Relaxed structures: NaLiTaNbO6

One point defect at a time was put into NaLiTaNbO6: Na vacancy; Li-on-Na antisite; O vacancy (3-fold site). The perfect cell has 40 atoms. Its lattice was held, and the atoms relaxed.

NaLiTaNbO6 (R3), relaxed in PBEsol (VASP):
{"group": "R3", "cell": {"a": 5.335, "c": 13.762}, "sites": [["Li", "3a", 0, 0, 0.7881], ["Na", "3a", 0, 0, 0.2662], ["Nb", "3a", 0, 0, 0.5018], ["O", "9b", 0.0616, 0.3376, 0.0743], ["O", "9b", 0.0947, 0.7518, 0.572], ["Ta", "3a", 0, 0, 0.005]]}

A neutral Na vacancy in NaLiTaNbO6 (R3), 40-atom cell, spin-polarized, relaxed in PBEsol (VASP):
{"group": "R3", "cell": {"a": 10.671, "c": 13.762}, "sites": [["Li", "3a", 0, 0, 0.2157], ["Li", "9b", 0.167, 0.8315, 0.5451], ["Na", "9b", 0.1668, 0.3345, 0.0697], ["Nb", "3a", 0, 0, 0.4997], ["Nb", "9b", 0.0036, 0.5011, 0.4994], ["O", "9b", 0.0294, 0.3621, 0.9254], ["O", "9b", 0.0326, 0.862, 0.9283], ["O", "9b", 0.0489, 0.6709, 0.4275], ["O", "9b", 0.0496, 0.1701, 0.4248], ["O", "9b", 0.1203, 0.4473, 0.4283], ["O", "9b", 0.1361, 0.6687, 0.9257], ["O", "9b", 0.1624, 0.0448, 0.0955], ["O", "9b", 0.1668, 0.1399, 0.5868], ["Ta", "3a", 0, 0, 0.9969], ["Ta", "9b", 0.1675, 0.8299, 0.3282]]}

A neutral Li-on-Na antisite in NaLiTaNbO6 (R3), 40-atom cell, relaxed in PBEsol (VASP):
{"group": "R3", "cell": {"a": 10.671, "c": 13.762}, "sites": [["Li", "3a", 0, 0, 0.2121], ["Li", "3a", 0, 0, 0.7104], ["Li", "9b", 0.1653, 0.832, 0.5467], ["Na", "9b", 0.0022, 0.5022, 0.7337], ["Nb", "3a", 0, 0, 0.4957], ["Nb", "9b", 0.0048, 0.5032, 0.4981], ["O", "9b", 0.0284, 0.3602, 0.925], ["O", "9b", 0.0314, 0.8617, 0.9292], ["O", "9b", 0.0449, 0.1726, 0.4278], ["O", "9b", 0.0479, 0.6746, 0.4301], ["O", "9b", 0.1335, 0.6671, 0.9262], ["O", "9b", 0.1347, 0.466, 0.4262], ["O", "9b", 0.1608, 0.1346, 0.5936], ["O", "9b", 0.164, 0.0445, 0.0967], ["Ta", "3a", 0, 0, 0.9972], ["Ta", "9b", 0.1675, 0.336, 0.3283]]}

A neutral O vacancy (3-fold site) in NaLiTaNbO6 (R3), 40-atom cell, relaxed in PBEsol (VASP):
39
Lattice="-5.3354 -3.0804 4.5874 0 -6.1608 -4.5874 5.3354 -3.0804 4.5874" pbc="T T T"
Ta 0.013 -6.171 -4.511
Nb -2.657 -7.717 -2.259
Nb -0.001 -3.079 -2.277
Nb 2.68 -7.69 -2.244
O 1.074 -8.169 -1.317
O -2.236 -6.137 -1.288
O 1.144 -4.237 -1.322
Na 0.024 -6.167 -0.932
Ta 0.025 -9.218 0.076
Ta -2.658 -4.599 0.057
O -3.684 -9.505 1.042
O 1.657 -9.531 1.033
O -0.531 -7.656 0.986
O 4.752 -7.705 1.034
O -3.803 -5.871 0.965
O 2.044 -3.047 1.02
O -1.054 -1.287 1.026
O -1.085 -4.903 1.073
Li -2.702 -7.628 1.586
Li 2.77 -7.845 1.706
Li 0.025 -3.063 1.675
Nb 0.031 -6.128 2.31
O 1.238 -7.293 3.157
O -1.64 -6.671 3.188
O 1.095 -11.214 3.298
O 3.766 -6.602 3.313
O -4.909 -4.578 3.282
O 0.436 -4.594 3.299
O -1.499 -2.709 3.286
O 3.855 -2.702 3.275
O -2.347 -9.28 3.444
Na -0.02 -9.224 3.643
Na -2.651 -4.61 3.655
Na 2.694 -4.615 3.671
Ta -2.658 -7.595 4.608
O 2.069 -6.136 5.603
O -1.063 -4.318 5.643
O -1.143 -8.011 5.664
Li 0.011 -6.11 6.321
